Relaxed structures: InAl2BN4

In InAl2BN4, every Al atom was replaced by Sc or Ga. Each began in the structure of InAl2BN4, and the atoms and the lattice relaxed within its symmetry.

InAl2BN4 (Cm), unstable to distortion according to a learned potential, relaxed in PBEsol:
{"group": "Cm", "cell": {"a": 11.075, "b": 3.077, "c": 5.428, "beta": 116.67}, "sites": [["Al", "2a", 0.0148, 0, 0.3528], ["Al", "2a", 0.4878, 0, 0.8165], ["B", "2a", 0.2442, 0.5, 0.3916], ["In", "2a", 0.2529, 0, 0.9291], ["N", "2a", 0.0454, 0, 0.7184], ["N", "2a", 0.0775, 0.5, 0.2318], ["N", "2a", 0.2948, 0, 0.581], ["N", "2a", 0.3224, 0.5, 0.2187]]}

InSc2BN4 (Cm), relaxed in PBEsol:
{"group": "Cm", "cell": {"a": 11.397, "b": 3.433, "c": 5.737, "beta": 118.48}, "sites": [["B", "2a", 0.2296, 0.5, 0.3542], ["In", "2a", 0.2599, 0, 0.9636], ["N", "2a", 0.0527, 0, 0.7333], ["N", "2a", 0.0826, 0.5, 0.2161], ["N", "2a", 0.2709, 0, 0.5777], ["N", "2a", 0.3199, 0.5, 0.2307], ["Sc", "2a", 0.0468, 0, 0.3731], ["Sc", "2a", 0.4777, 0, 0.7914]]}

InGa2BN4 (Cm), unstable to distortion according to a learned potential, relaxed in PBEsol:
{"group": "Cm", "cell": {"a": 11.293, "b": 3.111, "c": 5.478, "beta": 116.45}, "sites": [["B", "2a", 0.245, 0.5, 0.3916], ["Ga", "2a", 0.0126, 0, 0.3503], ["Ga", "2a", 0.4863, 0, 0.818], ["In", "2a", 0.2524, 0, 0.9265], ["N", "2a", 0.0493, 0, 0.7228], ["N", "2a", 0.0829, 0.5, 0.2389], ["N", "2a", 0.2932, 0, 0.5791], ["N", "2a", 0.3182, 0.5, 0.2127]]}

InSc2BN4 (Cm), held on the lattice of InAl2BN4, relaxed in PBEsol:
{"group": "Cm", "cell": {"a": 11.074, "b": 3.077, "c": 5.428, "beta": 116.67}, "sites": [["B", "2a", 0.2323, 0.5, 0.3878], ["In", "2a", 0.2621, 0, 0.973], ["N", "2a", 0.0629, 0, 0.7358], ["N", "2a", 0.0864, 0.5, 0.1869], ["N", "2a", 0.2598, 0, 0.5692], ["N", "2a", 0.3336, 0.5, 0.2712], ["Sc", "2a", 0.0358, 0, 0.3488], ["Sc", "2a", 0.4672, 0, 0.7672]]}
